Relaxed structures: InAs

One point defect at a time was put into InAs: As vacancy; In vacancy; Au interstitial. The perfect cell has 32 atoms. Its lattice was held, and the atoms relaxed.

InAs (Fm-3m), relaxed in r2SCAN+SOC:
{"group": "Fm-3m", "cell": {"a": 5.681}, "sites": [["As", "4b", 0, 0, 0.5], ["In", "4a", 0, 0, 0]]}

A neutral As vacancy in InAs (Fm-3m), 32-atom cell, relaxed in r2SCAN:
{"group": "Im-3m", "cell": {"a": 11.365}, "sites": [["As", "6b", 0, 0, 0.5], ["As", "24h", 0, 0.2453, 0.2453], ["In", "8c", 0.25, 0.25, 0.25], ["In", "12d", 0, 0.25, 0.5], ["In", "12e", 0, 0, 0.2607]]}

A neutral As vacancy in InAs (Fm-3m), 32-atom cell, relaxed in PBEsol:
{"group": "Im-3m", "cell": {"a": 11.305}, "sites": [["As", "6b", 0, 0, 0.5], ["As", "24h", 0, 0.2451, 0.2451], ["In", "8c", 0.25, 0.25, 0.25], ["In", "12d", 0, 0.25, 0.5], ["In", "12e", 0, 0, 0.259]]}

A neutral As vacancy in InAs (Fm-3m), 32-atom cell, relaxed in r2SCAN+SOC:
{"group": "Im-3m", "cell": {"a": 11.362}, "sites": [["As", "6b", 0, 0, 0.5], ["As", "24h", 0, 0.2453, 0.2453], ["In", "8c", 0.25, 0.25, 0.25], ["In", "12d", 0, 0.25, 0.5], ["In", "12e", 0, 0, 0.2606]]}

A neutral In vacancy in InAs (Fm-3m), 32-atom cell, relaxed in r2SCAN:
{"group": "Im-3m", "cell": {"a": 11.365}, "sites": [["As", "8c", 0.25, 0.25, 0.25], ["As", "12d", 0, 0.25, 0.5], ["As", "12e", 0, 0, 0.2633], ["In", "6b", 0, 0, 0.5], ["In", "24h", 0, 0.2483, 0.2483]]}

A neutral In vacancy in InAs (Fm-3m), 32-atom cell, relaxed in PBEsol:
{"group": "Im-3m", "cell": {"a": 11.305}, "sites": [["As", "8c", 0.25, 0.25, 0.25], ["As", "12d", 0, 0.25, 0.5], ["As", "12e", 0, 0, 0.263], ["In", "6b", 0, 0, 0.5], ["In", "24h", 0, 0.2484, 0.2484]]}

A neutral In vacancy in InAs (Fm-3m), 32-atom cell, relaxed in r2SCAN+SOC:
{"group": "Im-3m", "cell": {"a": 11.362}, "sites": [["As", "8c", 0.25, 0.25, 0.25], ["As", "12d", 0, 0.25, 0.5], ["As", "12e", 0, 0, 0.263], ["In", "6b", 0, 0, 0.5], ["In", "24h", 0, 0.2483, 0.2483]]}

A neutral Au interstitial in InAs (Fm-3m), 32-atom cell, relaxed in r2SCAN:
{"group": "I-43m", "cell": {"a": 11.365}, "sites": [["As", "8c", 0.1349, 0.1349, 0.1349], ["As", "24g", 0.1213, 0.3748, 0.3748], ["Au", "2a", 0, 0, 0], ["In", "8c", 0.142, 0.142, 0.858], ["In", "24g", 0.1214, 0.1214, 0.3738]]}

A neutral Au interstitial in InAs (Fm-3m), 32-atom cell, relaxed in PBEsol:
{"group": "I-43m", "cell": {"a": 11.305}, "sites": [["As", "8c", 0.1344, 0.1344, 0.1344], ["As", "24g", 0.1202, 0.3741, 0.3741], ["Au", "2a", 0, 0, 0], ["In", "8c", 0.1416, 0.1416, 0.8584], ["In", "24g", 0.1216, 0.1216, 0.3741]]}

A neutral Au interstitial in InAs (Fm-3m), 32-atom cell, relaxed in r2SCAN+SOC:
{"group": "I-43m", "cell": {"a": 11.362}, "sites": [["As", "8c", 0.1347, 0.1347, 0.1347], ["As", "24g", 0.1212, 0.3743, 0.3743], ["Au", "2a", 0, 0, 0], ["In", "8c", 0.142, 0.142, 0.858], ["In", "24g", 0.1209, 0.1209, 0.3738]]}
